Computed properties of HfZr3S8 (C2/c)

HfZr3S8 was modelled from HfZr3O8 (P-4m2; itself made from ZrO2 by substitution) by rearranging the Zr and Hf atoms into a pattern of space group C2/c, then replacing O by S.

Method
Quantum ESPRESSO relaxed the cell in PBEsol, with GBRV 1.5 ultrasoft PBEsol pseudopotentials, cutoffs of 45 Ry for the orbitals and 360 Ry for the density, and Gaussian smearing of 0.02 eV. A copy was also relaxed with the machine-learned potential MACE-MPA-0+D3(BJ).

Computing times, on virtual CPUs of a shared server
Method | k-points | One run
PBEsol (Quantum ESPRESSO) | 3×3×3 | 11 min on 8 CPUs
MACE-MPA-0+D3(BJ) | n/a | under 1 s on 1 CPU
One run is the wall time to compute the 24-atom cell from scratch, at fixed geometry with those k-points, plus any analysis of its bands, orbitals and charges, which differs between methods.

The cell's proportions changed by 28% as it relaxed. The formation energy's elemental references include the S8 molecule.

Properties
Property | Method and value
Band gap (eV) | PBEsol gives 0.80
Formation energy (eV/atom) | PBEsol gives −1.507, MACE-MPA-0+D3(BJ) gives −1.531
Volume per atom (Å³) | PBEsol gives 20.12, MACE-MPA-0+D3(BJ) gives 20.12
Bulk modulus (GPa) | MACE-MPA-0+D3(BJ) gives 85

In PBEsol the gap is nearly direct; the valence edge is mainly S p; the conduction edge is mainly Zr d.

Stability
At 0 K, MACE-MPA-0+D3(BJ) finds no imaginary vibration at the zone centre.

Structure
{"space_group": "C2/c (No. 15)", "abc_angstrom": [7.723, 25.387, 6.217], "angles": [90, 127.61, 90], "sites": [["S", "8f", 0.1428, 0.3589, 0.1207], ["S", "8f", 0.2722, 0.2337, 0.2524], ["S", "8f", 0.1362, 0.1082, 0.1122], ["S", "8f", 0.2179, 0.4843, 0.2456], ["Zr", "4e", 0, 0.0386, 0.25], ["Zr", "4e", 0, 0.5685, 0.25], ["Zr", "4e", 0, 0.1821, 0.75], ["Hf", "4e", 0, 0.29, 0.25]]}